Relaxed structures: Ni3AsS

The outermost plane of S on both faces of a (010) film of Ni3AsS was replaced by O, Se or Te. The film has 20 atoms in its cell. They relaxed, at the in-plane lattice that an earlier step gave it.

A (010) film of Ni3AsS, about 13 Å thick (on the ordered crystal's own axes), relaxed in PBEsol:
20
Lattice="5.7459 0 0 0 3.6386 0 0 0 24.1544" pbc="T T F"
S 4.212 0 6.466
Ni 0.543 0 6.98
Ni 4.753 1.819 7.558
As 1.46 1.819 7.855
Ni 2.939 0 8.267
Ni 5.671 0 9.469
As 4.201 1.819 9.807
Ni 1.811 1.819 10.108
Ni 3.376 0 10.904
S 1.23 0 11.216
S 4.103 0 12.938
Ni 0.503 0 13.251
Ni 4.684 1.819 14.046
As 1.328 1.819 14.347
Ni 2.798 0 14.686
Ni 0.066 0 15.887
As 4.333 1.819 16.299
Ni 1.881 1.819 16.597
Ni 3.416 0 17.175
S 1.339 0 17.689

A (010) film of Ni3AsS, about 13 Å thick (on the ordered crystal's own axes), relaxed in r2SCAN:
20
Lattice="5.7459 0 0 0 3.6386 0 0 0 24.1544" pbc="T T F"
S 4.193 0 6.388
Ni 0.528 0 6.922
Ni 4.739 1.819 7.499
As 1.425 1.819 7.824
Ni 2.926 0 8.205
Ni 5.684 0 9.459
As 4.202 1.819 9.758
Ni 1.837 1.819 10.069
Ni 3.405 0 10.891
S 1.258 0 11.206
S 4.131 0 12.949
Ni 0.532 0 13.263
Ni 4.71 1.819 14.086
As 1.329 1.819 14.397
Ni 2.811 0 14.695
Ni 0.053 0 15.949
As 4.298 1.819 16.33
Ni 1.866 1.819 16.655
Ni 3.401 0 17.233
S 1.32 0 17.766

A (010) film of Ni3AsS, about 13 Å thick (on the ordered crystal's own axes), with O for the outermost S, relaxed in PBEsol:
20
Lattice="5.7459 0 0 0 3.6386 0 0 0 24.2222" pbc="T T F"
O 3.8 0 6.624
Ni 3.535 1.819 6.987
Ni 5.568 0 7.223
As 1.27 1.819 7.716
Ni 3.443 0 8.605
Ni 0.38 0 9.542
As 4.559 1.819 9.671
Ni 2.155 1.819 9.971
Ni 3.811 0 10.973
S 1.677 0 11.237
S 4.55 0 12.985
Ni 0.938 0 13.249
Ni 5.028 1.819 14.251
As 1.686 1.819 14.551
Ni 3.253 0 14.68
Ni 0.57 0 15.617
As 4.143 1.819 16.506
Ni 2.695 0 17
Ni 0.662 1.819 17.235
O 0.927 0 17.598

A (010) film of Ni3AsS, about 13 Å thick (on the ordered crystal's own axes), with O for the outermost S, relaxed in r2SCAN:
20
Lattice="5.7459 0 0 0 3.6386 0 0 0 24.2222" pbc="T T F"
O 3.865 0 6.637
Ni 3.549 1.819 6.861
Ni 5.681 0 7.103
As 1.332 1.819 7.599
Ni 3.544 0 8.589
Ni 0.296 0 9.494
As 4.512 1.819 9.731
Ni 2.089 1.819 9.882
Ni 3.734 0 10.989
S 1.595 0 11.195
S 4.468 0 13.027
Ni 0.861 0 13.233
Ni 4.962 1.819 14.341
As 1.639 1.819 14.491
Ni 3.169 0 14.729
Ni 0.671 0 15.633
As 4.205 1.819 16.624
Ni 2.808 0 17.119
Ni 0.676 1.819 17.362
O 0.992 0 17.586

A (010) film of Ni3AsS, about 13 Å thick (on the ordered crystal's own axes), with Se for the outermost S, relaxed in PBEsol:
20
Lattice="5.7459 0 0 0 3.6386 0 0 0 24.2222" pbc="T T F"
Se 4.099 0 6.317
Ni 0.552 0 6.979
Ni 4.758 1.819 7.602
As 1.428 1.819 7.899
Ni 2.911 0 8.346
Ni 5.709 0 9.493
As 4.228 1.819 9.833
Ni 1.845 1.819 10.143
Ni 3.407 0 10.941
S 1.259 0 11.247
S 4.132 0 12.975
Ni 0.534 0 13.282
Ni 4.718 1.819 14.079
As 1.355 1.819 14.389
Ni 2.837 0 14.729
Ni 0.038 0 15.877
As 4.301 1.819 16.323
Ni 1.885 1.819 16.62
Ni 3.425 0 17.243
Se 1.226 0 17.905

A (010) film of Ni3AsS, about 13 Å thick (on the ordered crystal's own axes), with Se for the outermost S, relaxed in r2SCAN:
20
Lattice="5.7459 0 0 0 3.6386 0 0 0 24.2222" pbc="T T F"
Se 4.091 0 6.238
Ni 0.542 0 6.928
Ni 4.743 1.819 7.545
As 1.396 1.819 7.873
Ni 2.903 0 8.281
Ni 5.718 0 9.486
As 4.226 1.819 9.784
Ni 1.866 1.819 10.107
Ni 3.431 0 10.926
S 1.282 0 11.239
S 4.155 0 12.983
Ni 0.558 0 13.296
Ni 4.739 1.819 14.115
As 1.353 1.819 14.438
Ni 2.845 0 14.736
Ni 0.03 0 15.942
As 4.269 1.819 16.349
Ni 1.87 1.819 16.678
Ni 3.415 0 17.294
Se 1.218 0 17.984

A (010) film of Ni3AsS, about 13 Å thick (on the ordered crystal's own axes), with Te for the outermost S, relaxed in PBEsol:
20
Lattice="5.7459 0 0 0 3.6386 0 0 0 24.2222" pbc="T T F"
Te 3.959 0 6.101
Ni 0.602 0 6.917
Ni 4.779 1.819 7.597
As 1.389 1.819 7.931
Ni 2.897 0 8.386
Ni 5.74 0 9.48
As 4.245 1.819 9.816
Ni 1.869 1.819 10.158
Ni 3.435 0 10.939
S 1.282 0 11.247
S 4.155 0 12.975
Ni 0.562 0 13.283
Ni 4.742 1.819 14.064
As 1.372 1.819 14.406
Ni 2.867 0 14.742
Ni 0.024 0 15.836
As 4.262 1.819 16.291
Ni 1.906 1.819 16.625
Ni 3.475 0 17.305
Te 1.086 0 18.121

A (010) film of Ni3AsS, about 13 Å thick (on the ordered crystal's own axes), with Te for the outermost S, relaxed in r2SCAN:
20
Lattice="5.7459 0 0 0 3.6386 0 0 0 24.2222" pbc="T T F"
Te 3.972 0 6.017
Ni 0.598 0 6.874
Ni 4.764 1.819 7.541
As 1.361 1.819 7.91
Ni 2.896 0 8.316
Ni 5.739 0 9.477
As 4.237 1.819 9.769
Ni 1.883 1.819 10.125
Ni 3.45 0 10.923
S 1.297 0 11.241
S 4.17 0 12.981
Ni 0.577 0 13.3
Ni 4.756 1.819 14.097
As 1.364 1.819 14.453
Ni 2.866 0 14.745
Ni 0.023 0 15.906
As 4.234 1.819 16.312
Ni 1.891 1.819 16.682
Ni 3.471 0 17.348
Te 1.099 0 18.206
